Relaxed structures: TaMo3S8

A uniaxial stress strained TaMo3S8 along [001]. Positive strain is tensile. Indices refer to the conventional cell of the ordered crystal (Pmm2). On the hexagonal axes of the simpler crystal in which Mo and Ta aren't told apart, [001] is of the type <10-10>. The atoms and the rest of the lattice relaxed, so that the only stress is the imposed one.

TaMo3S8 (Pmm2), -0.8% uniaxial strain along [001], relaxed in r2SCAN+D3(BJ) (VASP):
{"group": "Pmm2", "cell": {"a": 3.22, "b": 12.212, "c": 5.525}, "sites": [["Mo", "1b", 0, 0.5, 0.8335], ["Mo", "1c", 0.5, 0, 0.665], ["Mo", "1d", 0.5, 0.5, 0.3335], ["S", "2g", 0, 0.1267, 0.8288], ["S", "2g", 0, 0.3739, 0.1674], ["S", "2h", 0.5, 0.1287, 0.3356], ["S", "2h", 0.5, 0.3739, 0.6673], ["Ta", "1a", 0, 0, 0.1695]]}

TaMo3S8 (Pmm2), -0.8% uniaxial strain along [001], relaxed in PBE+D3(BJ) (VASP):
{"group": "Pmm2", "cell": {"a": 3.197, "b": 11.954, "c": 5.485}, "sites": [["Mo", "1b", 0, 0.5, 0.8335], ["Mo", "1c", 0.5, 0, 0.6658], ["Mo", "1d", 0.5, 0.5, 0.3336], ["S", "2g", 0, 0.1309, 0.8282], ["S", "2g", 0, 0.3702, 0.1676], ["S", "2h", 0.5, 0.1327, 0.3362], ["S", "2h", 0.5, 0.3702, 0.6674], ["Ta", "1a", 0, 0, 0.1683]]}

TaMo3S8 (Pmm2), -1.6% uniaxial strain along [001], relaxed in r2SCAN+D3(BJ) (VASP):
{"group": "Pmm2", "cell": {"a": 3.227, "b": 12.224, "c": 5.48}, "sites": [["Mo", "1b", 0, 0.5, 0.8338], ["Mo", "1c", 0.5, 0, 0.6649], ["Mo", "1d", 0.5, 0.5, 0.3338], ["S", "2g", 0, 0.1269, 0.8279], ["S", "2g", 0, 0.3738, 0.1683], ["S", "2h", 0.5, 0.1288, 0.3347], ["S", "2h", 0.5, 0.3737, 0.6682], ["Ta", "1a", 0, 0, 0.1694]]}

TaMo3S8 (Pmm2), -1.6% uniaxial strain along [001], relaxed in PBE+D3(BJ) (VASP):
{"group": "Pmm2", "cell": {"a": 3.204, "b": 11.965, "c": 5.441}, "sites": [["Mo", "1b", 0, 0.5, 0.8338], ["Mo", "1c", 0.5, 0, 0.6656], ["Mo", "1d", 0.5, 0.5, 0.3339], ["S", "2g", 0, 0.1312, 0.8272], ["S", "2g", 0, 0.3701, 0.1685], ["S", "2h", 0.5, 0.1329, 0.3352], ["S", "2h", 0.5, 0.3701, 0.6684], ["Ta", "1a", 0, 0, 0.1681]]}

TaMo3S8 (Pmm2), -2.4% uniaxial strain along [001], relaxed in r2SCAN+D3(BJ) (VASP):
{"group": "Pmm2", "cell": {"a": 3.235, "b": 12.235, "c": 5.436}, "sites": [["Mo", "1b", 0, 0.5, 0.8342], ["Mo", "1c", 0.5, 0, 0.6645], ["Mo", "1d", 0.5, 0.5, 0.3343], ["S", "2g", 0, 0.1271, 0.8267], ["S", "2g", 0, 0.3737, 0.1694], ["S", "2h", 0.5, 0.129, 0.3335], ["S", "2h", 0.5, 0.3736, 0.6693], ["Ta", "1a", 0, 0, 0.1691]]}

TaMo3S8 (Pmm2), -2.4% uniaxial strain along [001], relaxed in PBE+D3(BJ) (VASP):
{"group": "Pmm2", "cell": {"a": 3.211, "b": 11.975, "c": 5.397}, "sites": [["Mo", "1b", 0, 0.5, 0.8341], ["Mo", "1c", 0.5, 0, 0.6655], ["Mo", "1d", 0.5, 0.5, 0.3341], ["S", "2g", 0, 0.1314, 0.8262], ["S", "2g", 0, 0.3699, 0.1695], ["S", "2h", 0.5, 0.133, 0.3342], ["S", "2h", 0.5, 0.3699, 0.6693], ["Ta", "1a", 0, 0, 0.1679]]}

TaMo3S8 (Pmm2), -2.4% uniaxial strain along [001], other dimensions held, relaxed in r2SCAN+D3(BJ) (VASP):
{"group": "Pmm2", "cell": {"a": 3.214, "b": 12.196, "c": 5.436}, "sites": [["Mo", "1b", 0, 0.5, 0.8336], ["Mo", "1c", 0.5, 0, 0.6652], ["Mo", "1d", 0.5, 0.5, 0.3336], ["S", "2g", 0, 0.1278, 0.8277], ["S", "2g", 0, 0.373, 0.1684], ["S", "2h", 0.5, 0.1296, 0.3345], ["S", "2h", 0.5, 0.373, 0.6683], ["Ta", "1a", 0, 0, 0.1695]]}

TaMo3S8 (Pmm2), -2.4% uniaxial strain along [001], other dimensions held, relaxed in PBE+D3(BJ) (VASP):
{"group": "Pmm2", "cell": {"a": 3.191, "b": 11.942, "c": 5.397}, "sites": [["Mo", "1b", 0, 0.5, 0.834], ["Mo", "1c", 0.5, 0, 0.6656], ["Mo", "1d", 0.5, 0.5, 0.334], ["S", "2g", 0, 0.132, 0.8268], ["S", "2g", 0, 0.3694, 0.169], ["S", "2h", 0.5, 0.1337, 0.3347], ["S", "2h", 0.5, 0.3693, 0.6688], ["Ta", "1a", 0, 0, 0.1678]]}
